Y3Mn13B2 (C222)

The starting structure is that of Y3Co13B2 (P6/mmm), with Co replaced by Mn.

Method
VASP relaxed the atoms and the lattice in PBE, with PBE PAW potentials (B, Mn_pv, Y_sv), a 520 eV cutoff, Gaussian smearing of 0.1 eV and 6×6×3 k-points along the computed cell's own vectors. The spins are collinear and spin–orbit coupling is left out, so no moment has an orbital part. An atom's moment is the part within a sphere round it, so the atoms' moments needn't add up to the cell's. In a test, such moments on V to Ni lay typically 0.2 to 0.4 μB from measured ordered moments. In a test, a search of spin orders like the one below ended with antiparallel spins for three in four known antiferromagnets, and with parallel ones for seven in eight ferromagnets.

Computing times, on virtual CPUs of a shared Intel Xeon server
Method | k-points | Work | Runs | Total CPU time
PBE (VASP) | 6×6×3 | 1 cell of 18 atoms, relaxed | 10 | 13 h
A total includes any relaxation, mostly from another method's geometry, and further runs for band edges, spin states, other properties or references, whose cells and meshes can differ.

The relaxed crystal lies within 0.1 Å of the higher symmetry Cmmm. In a test of crystals so near a higher symmetry, about one in twenty had stopped over 1 meV per atom short of its minimum. The PBE formation energy is against the pure elements, each relaxed by the same method, and has no fitted corrections. In a test on known compounds, such values lay typically 0.05 eV per atom from measured enthalpies, and over 0.18 in one case of ten. It doesn't show whether the crystal is stable against other compounds.

Results
Property | Method and value
Net spin moment of the 18-atom cell | PBE gives 3.45 μB
Formation energy | PBE gives −0.042 eV/atom
Volume | PBE gives 13.72 Å³ per atom

In PBE the state given has antiparallel spins that don't cancel, and no gap or one of under 0.1 eV. Its spins started with sizes of 4 μB on Mn. The crystal was first relaxed from a start with parallel spins, and two other patterns of signs were then tried at that geometry. The lower lay 45 meV per atom of Mn below the first state, so it was relaxed in its turn and is the one given. The first had parallel spins, with a net moment of 12.91 μB for this cell. An order that wasn't tried may lie lower. The relaxation kept the symmetry of the atoms and their starting spins. Any distortions of under 0.02 Å were then averaged out. The crystal started in the space group P6/mmm and ended in C222. That change may belong to this one state at 0 K, and need not be seen in a sample.

Structure
The crystal is orthorhombic, C222 (No. 21), with a = 5.075 Å, b = 8.964 Å, c = 10.858 Å. These and the sites are of the conventional cell, and the computed one has 18 atoms.

Element | Site | Position | Spin moment in PBE (μB)
B | 4g | 0, 0.3365, 0 | −0.06
Mn | 4j | 0, 1/2, 0.1410 | 1.98
Mn | 4k | 1/4, 1/4, 0.1403 | 2.03
Mn | 4k | 1/4, 3/4, 0.1384 | −0.96
Mn | 8l | 0.0095, 0.6719, 0.3219 | −2.09
Mn | 2c | 0, 1/2, 1/2 | 2.26
Mn | 4k | 1/4, 1/4, 0.4964 | 1.81
Y | 4i | 0, 0, 0.3239 | −0.09
Y | 2a | 0, 0, 0 | −0.04